Relaxed structures: SrTa2O6

In SrTa2O6, every Sr atom was replaced by Ca or Pb. Each began in the structure of SrTa2O6, and the atoms and the lattice relaxed within its symmetry.

SrTa2O6 (P4/mmm), relaxed in revTPSS (VASP):
{"group": "P4/mmm", "cell": {"a": 3.955, "c": 8.003}, "sites": [["O", "1c", 0.5, 0.5, 0], ["O", "1d", 0.5, 0.5, 0.5], ["O", "4i", 0, 0.5, 0.2333], ["Sr", "1a", 0, 0, 0], ["Ta", "2h", 0.5, 0.5, 0.26]]}

SrTa2O6 (P4/mmm), relaxed in optB88-vdW (SIESTA):
{"group": "P4/mmm", "cell": {"a": 3.95, "c": 8.008}, "sites": [["O", "1c", 0.5, 0.5, 0], ["O", "1d", 0.5, 0.5, 0.5], ["O", "4i", 0, 0.5, 0.2334], ["Sr", "1a", 0, 0, 0], ["Ta", "2h", 0.5, 0.5, 0.2607]]}

CaTa2O6 (P4/mmm), unstable to distortion according to a learned potential, relaxed in revTPSS (VASP):
{"group": "P4/mmm", "cell": {"a": 3.933, "c": 7.932}, "sites": [["Ca", "1a", 0, 0, 0], ["O", "1c", 0.5, 0.5, 0], ["O", "1d", 0.5, 0.5, 0.5], ["O", "4i", 0, 0.5, 0.2264], ["Ta", "2h", 0.5, 0.5, 0.2571]]}

PbTa2O6 (P4/mmm), relaxed in PBEsol (VASP):
{"group": "P4/mmm", "cell": {"a": 3.947, "c": 7.992}, "sites": [["O", "1c", 0.5, 0.5, 0], ["O", "1d", 0.5, 0.5, 0.5], ["O", "4i", 0, 0.5, 0.2381], ["Pb", "1a", 0, 0, 0], ["Ta", "2h", 0.5, 0.5, 0.261]]}

PbTa2O6 (P4/mmm), relaxed in revTPSS (VASP):
{"group": "P4/mmm", "cell": {"a": 3.96, "c": 8.018}, "sites": [["O", "1c", 0.5, 0.5, 0], ["O", "1d", 0.5, 0.5, 0.5], ["O", "4i", 0, 0.5, 0.2366], ["Pb", "1a", 0, 0, 0], ["Ta", "2h", 0.5, 0.5, 0.2606]]}

PbTa2O6 (P4/mmm), relaxed in optB88-vdW (SIESTA):
{"group": "P4/mmm", "cell": {"a": 3.965, "c": 8.062}, "sites": [["O", "1c", 0.5, 0.5, 0], ["O", "1d", 0.5, 0.5, 0.5], ["O", "4i", 0, 0.5, 0.24], ["Pb", "1a", 0, 0, 0], ["Ta", "2h", 0.5, 0.5, 0.2628]]}

CaTa2O6 (P4/mmm), held on the lattice of SrTa2O6, relaxed in HSE06 (VASP):
{"group": "P4/mmm", "cell": {"a": 3.929, "c": 7.957}, "sites": [["Ca", "1a", 0, 0, 0], ["O", "1c", 0.5, 0.5, 0], ["O", "1d", 0.5, 0.5, 0.5], ["O", "4i", 0, 0.5, 0.2279], ["Ta", "2h", 0.5, 0.5, 0.2579]]}

CaTa2O6 (P4/mmm), held on the lattice of SrTa2O6, relaxed in revTPSS (VASP):
{"group": "P4/mmm", "cell": {"a": 3.955, "c": 8.003}, "sites": [["Ca", "1a", 0, 0, 0], ["O", "1c", 0.5, 0.5, 0], ["O", "1d", 0.5, 0.5, 0.5], ["O", "4i", 0, 0.5, 0.2272], ["Ta", "2h", 0.5, 0.5, 0.2574]]}
